Relaxed structures: CoAl5

One point defect at a time was put into CoAl5: Al vacancy (next to 10 Al and 2 Co); Al vacancy (next to 8 Al and 4 Co); Al-on-Co antisite. The perfect cell has 36 atoms. Its lattice was held, and the atoms relaxed.

CoAl5 (P2/m), relaxed in PBEsol (VASP):
{"group": "P2/m", "cell": {"a": 4.726, "b": 2.811, "c": 6.484, "beta": 90.95}, "sites": [["Al", "1e", 0.5, 0.5, 0], ["Al", "2m", 0.3294, 0, 0.6663], ["Al", "2n", 0.1539, 0.5, 0.307], ["Co", "1a", 0, 0, 0]]}

A neutral Al vacancy (next to 10 Al and 2 Co) in CoAl5 (P2/m), 36-atom cell, relaxed in PBEsol (VASP):
35
Lattice="-4.6712 0 6.4448 4.7802 0 6.5228 0 8.4342 0" pbc="T T T"
Al -0.869 1.406 1.514
Al -0.659 4.212 2.003
Al -0.659 7.034 2.003
Al 1.535 0.057 2.327
Al 1.535 2.754 2.327
Al 1.618 5.623 2.271
Al -1.387 0.057 4.271
Al -1.387 2.754 4.271
Al -1.469 5.623 4.329
Al 3.296 0.055 4.536
Al 3.296 2.757 4.536
Al 0.81 4.211 4.602
Al 0.81 7.034 4.602
Al 1.017 1.406 5.086
Co -4.415 2.886 6.438
Co -4.415 8.36 6.438
Al -2.263 1.406 6.521
Al -2.263 4.203 6.521
Co -4.59 5.623 6.491
Al -2.263 7.043 6.521
Co -0.111 2.884 6.604
Al 2.474 4.2 6.56
Co 0.063 5.623 6.553
Al 2.474 7.046 6.56
Co -0.111 8.361 6.604
Al 1.632 0.054 8.58
Al -0.674 1.406 8.575
Al 1.632 2.758 8.58
Al -0.664 4.215 8.597
Al -0.664 7.03 8.597
Al 1.639 5.623 8.673
Al -1.381 5.623 10.889
Al 0.932 1.406 10.989
Al 0.921 4.215 10.967
Al 0.921 7.03 10.967

A neutral Al vacancy (next to 8 Al and 4 Co) in CoAl5 (P2/m), 36-atom cell, relaxed in PBEsol (VASP):
{"group": "P2/m", "cell": {"a": 7.96, "b": 8.434, "c": 8.087, "beta": 107.83}, "sites": [["Al", "1g", 0.5, 0, 0.5], ["Al", "2i", 0, 0.3314, 0], ["Al", "2l", 0.5, 0.3317, 0.5], ["Al", "2m", 0.0387, 0, 0.2655], ["Al", "2m", 0.4913, 0, 0.1765], ["Al", "2n", 0.2446, 0.5, 0.5839], ["Al", "2n", 0.2528, 0.5, 0.9256], ["Al", "4o", 0.0233, 0.3326, 0.3237], ["Al", "4o", 0.2315, 0.1599, 0.5797], ["Al", "4o", 0.2462, 0.1602, 0.9335], ["Al", "4o", 0.4919, 0.3331, 0.1737], ["Co", "2n", 0.2546, 0.5, 0.2529], ["Co", "4o", 0.2774, 0.1753, 0.2675]]}

A neutral Al-on-Co antisite in CoAl5 (P2/m), 36-atom cell, relaxed in PBEsol (VASP):
{"group": "P2/m", "cell": {"a": 7.96, "b": 8.434, "c": 8.087, "beta": 107.83}, "sites": [["Al", "1a", 0, 0, 0], ["Al", "2m", 0.0021, 0, 0.6625], ["Al", "2m", 0.4973, 0, 0.167], ["Al", "2n", 0.2255, 0.5, 0.9247], ["Al", "2n", 0.2495, 0.5, 0.2513], ["Al", "2n", 0.2658, 0.5, 0.5754], ["Al", "4o", 0.0017, 0.3303, 0.6701], ["Al", "4o", 0.2456, 0.1726, 0.9222], ["Al", "4o", 0.2626, 0.1707, 0.261], ["Al", "4o", 0.2725, 0.1671, 0.5813], ["Al", "4o", 0.4963, 0.3386, 0.8305], ["Co", "1g", 0.5, 0, 0.5], ["Co", "2i", 0, 0.3188, 0], ["Co", "2l", 0.5, 0.3337, 0.5]]}
